Relaxed structures: Ce2Br5

Films of Ce2Br5 were cut with (001) or (010) faces. Each has the bulk's composition, and bare surfaces. The in-plane lattice was held at the bulk's, and all atoms relaxed.

Ce2Br5 (P21/m), spin-polarized, relaxed in PBEsol (our DFT code):
{"group": "P2_1/m", "cell": {"a": 7.779, "b": 4.104, "c": 13.433, "beta": 90.74}, "sites": [["Br", "2e", 0.0468, 0.25, 0.1762], ["Br", "2e", 0.159, 0.75, 0.5647], ["Br", "2e", 0.3055, 0.75, 0.0105], ["Br", "2e", 0.3292, 0.25, 0.7707], ["Br", "2e", 0.342, 0.25, 0.3718], ["Ce", "2e", 0.0616, 0.75, 0.3391], ["Ce", "2e", 0.428, 0.25, 0.1558]]}

Ce2Br5 (P21/m), spin-polarized, relaxed in r2SCAN (VASP):
{"group": "P2_1/m", "cell": {"a": 7.905, "b": 4.24, "c": 13.672, "beta": 91.02}, "sites": [["Br", "2e", 0.0475, 0.25, 0.1768], ["Br", "2e", 0.1567, 0.75, 0.5659], ["Br", "2e", 0.308, 0.75, 0.0123], ["Br", "2e", 0.3319, 0.25, 0.7723], ["Br", "2e", 0.3424, 0.25, 0.3717], ["Ce", "2e", 0.0608, 0.75, 0.3396], ["Ce", "2e", 0.4282, 0.25, 0.1563]]}

The (001) surface of Ce2Br5 (P21/m), 13.4 Å film, spin-polarized, relaxed in PBEsol (our DFT code):
14
Lattice="7.7762 0 0 0 4.1024 0 0 0 24.6688" pbc="T T F"
Br 0.872 3.077 6.372
Br 5.118 3.077 7.336
Ce 7.28 1.026 7.923
Br 2.46 1.026 9.189
Br 7.302 3.077 10.093
Ce 4.325 3.077 10.234
Br 5.201 1.026 12.211
Br 2.22 3.077 12.458
Ce 3.096 1.026 14.435
Br 0.118 1.026 14.576
Br 4.961 3.077 15.48
Ce 0.141 3.077 16.746
Br 2.303 1.026 17.333
Br 6.549 1.026 18.297
